Relaxed structures: LaSe

In LaSe, one Se atom in 16 was replaced by N or P. All runs used one cell of 32 atoms, in which the atoms and the lattice relaxed.

N substituting for Se in LaSe (Fm-3m), 1 in 16, relaxed in LDA (VASP):
{"group": "Im-3m", "cell": {"a": 11.888}, "sites": [["La", "8c", 0.25, 0.25, 0.25], ["La", "12d", 0, 0.25, 0.5], ["La", "12e", 0, 0, 0.2244], ["N", "2a", 0, 0, 0], ["Se", "6b", 0, 0, 0.5], ["Se", "24h", 0, 0.2494, 0.2494]]}

P substituting for Se in LaSe (Fm-3m), 1 in 16, relaxed in LDA (VASP):
{"group": "Im-3m", "cell": {"a": 11.963}, "sites": [["La", "8c", 0.25, 0.25, 0.25], ["La", "12d", 0, 0.25, 0.5], ["La", "12e", 0, 0, 0.2439], ["P", "2a", 0, 0, 0], ["Se", "6b", 0, 0, 0.5], ["Se", "24h", 0, 0.2501, 0.2501]]}
